Relaxed structures: Ti2ZnSn

In Ti2ZnSn, one Ti atom in 18 was replaced by Zr or Ta. All runs used one cell of 36 atoms, in which the atoms and the lattice relaxed.

Ti2ZnSn (I4/mmm), relaxed in PBEsol:
{"group": "I4/mmm", "cell": {"a": 4.018, "c": 8.223}, "sites": [["Sn", "2b", 0, 0, 0.5], ["Ti", "4d", 0, 0.5, 0.25], ["Zn", "2a", 0, 0, 0]]}

Ti2ZnSn (I4/mmm), relaxed in HSE06:
{"group": "I4/mmm", "cell": {"a": 4.054, "c": 8.297}, "sites": [["Sn", "2b", 0, 0, 0.5], ["Ti", "4d", 0, 0.5, 0.25], ["Zn", "2a", 0, 0, 0]]}

Zr substituting for Ti in Ti2ZnSn (I4/mmm), 1 in 18, relaxed in r2SCAN:
{"group": "I-4m2", "cell": {"a": 12.205, "c": 8.315}, "sites": [["Sn", "2d", 0, 0.5, 0.75], ["Sn", "8h", 0.1664, 0.3336, 0.25], ["Sn", "8i", 0, 0.17, 0.753], ["Ti", "2a", 0, 0, 0], ["Ti", "8g", 0.1669, 0.1669, 0], ["Ti", "8g", 0.1693, 0.1693, 0.5], ["Ti", "8i", 0, 0.3329, 0.4993], ["Ti", "8i", 0, 0.3346, 0.0007], ["Zn", "2c", 0, 0.5, 0.25], ["Zn", "8h", 0.1663, 0.3337, 0.75], ["Zn", "8i", 0, 0.1688, 0.247], ["Zr", "2b", 0, 0, 0.5]]}

Zr substituting for Ti in Ti2ZnSn (I4/mmm), 1 in 18, relaxed in PBEsol:
{"group": "I-4m2", "cell": {"a": 12.099, "c": 8.246}, "sites": [["Sn", "2b", 0, 0, 0.5], ["Sn", "8g", 0.1665, 0.1665, 0], ["Sn", "8i", 0, 0.33, 0.5031], ["Ti", "2d", 0, 0.5, 0.75], ["Ti", "8h", 0.1669, 0.3331, 0.75], ["Ti", "8h", 0.1691, 0.3309, 0.25], ["Ti", "8i", 0, 0.1653, 0.751], ["Ti", "8i", 0, 0.1672, 0.2491], ["Zn", "2a", 0, 0, 0], ["Zn", "8g", 0.1663, 0.1663, 0.5], ["Zn", "8i", 0, 0.3313, 0.9969], ["Zr", "2c", 0, 0.5, 0.25]]}

Zr substituting for Ti in Ti2ZnSn (I4/mmm), 1 in 18, relaxed in HSE06:
{"group": "I-4m2", "cell": {"a": 12.211, "c": 8.32}, "sites": [["Sn", "2d", 0, 0.5, 0.75], ["Sn", "8h", 0.1662, 0.3338, 0.25], ["Sn", "8i", 0, 0.1696, 0.7528], ["Ti", "2a", 0, 0, 0], ["Ti", "8g", 0.1671, 0.1671, 0], ["Ti", "8g", 0.17, 0.17, 0.5], ["Ti", "8i", 0, 0.3337, 0.4997], ["Ti", "8i", 0, 0.3349, 0.0001], ["Zn", "2c", 0, 0.5, 0.25], ["Zn", "8h", 0.1663, 0.3337, 0.75], ["Zn", "8i", 0, 0.1688, 0.2473], ["Zr", "2b", 0, 0, 0.5]]}

Ta substituting for Ti in Ti2ZnSn (I4/mmm), 1 in 18, relaxed in r2SCAN:
{"group": "I-4m2", "cell": {"a": 12.149, "c": 8.313}, "sites": [["Sn", "2b", 0, 0, 0.5], ["Sn", "8g", 0.1671, 0.1671, 0], ["Sn", "8i", 0, 0.3322, 0.5019], ["Ta", "2c", 0, 0.5, 0.25], ["Ti", "2d", 0, 0.5, 0.75], ["Ti", "8h", 0.1656, 0.3344, 0.25], ["Ti", "8h", 0.1668, 0.3332, 0.75], ["Ti", "8i", 0, 0.1667, 0.7514], ["Ti", "8i", 0, 0.1669, 0.2491], ["Zn", "2a", 0, 0, 0], ["Zn", "8g", 0.1666, 0.1666, 0.5], ["Zn", "8i", 0, 0.3336, 0.9984]]}

Ta substituting for Ti in Ti2ZnSn (I4/mmm), 1 in 18, relaxed in PBEsol:
{"group": "I-4m2", "cell": {"a": 12.053, "c": 8.241}, "sites": [["Sn", "2d", 0, 0.5, 0.75], ["Sn", "8h", 0.1671, 0.3329, 0.25], ["Sn", "8i", 0, 0.168, 0.7519], ["Ta", "2b", 0, 0, 0.5], ["Ti", "2a", 0, 0, 0], ["Ti", "8g", 0.1657, 0.1657, 0.5], ["Ti", "8g", 0.1668, 0.1668, 0], ["Ti", "8i", 0, 0.3332, 0.4992], ["Ti", "8i", 0, 0.3334, 0.0013], ["Zn", "2c", 0, 0.5, 0.25], ["Zn", "8h", 0.1666, 0.3334, 0.75], ["Zn", "8i", 0, 0.1665, 0.2485]]}

Ta substituting for Ti in Ti2ZnSn (I4/mmm), 1 in 18, relaxed in HSE06:
{"group": "I-4m2", "cell": {"a": 12.14, "c": 8.34}, "sites": [["Sn", "2b", 0, 0, 0.5], ["Sn", "8g", 0.1672, 0.1672, 0], ["Sn", "8i", 0, 0.3325, 0.5017], ["Ta", "2c", 0, 0.5, 0.25], ["Ti", "2d", 0, 0.5, 0.75], ["Ti", "8h", 0.1656, 0.3344, 0.25], ["Ti", "8h", 0.1666, 0.3334, 0.75], ["Ti", "8i", 0, 0.1671, 0.2486], ["Ti", "8i", 0, 0.1672, 0.7517], ["Zn", "2a", 0, 0, 0], ["Zn", "8g", 0.1665, 0.1665, 0.5], ["Zn", "8i", 0, 0.3338, 0.9981]]}
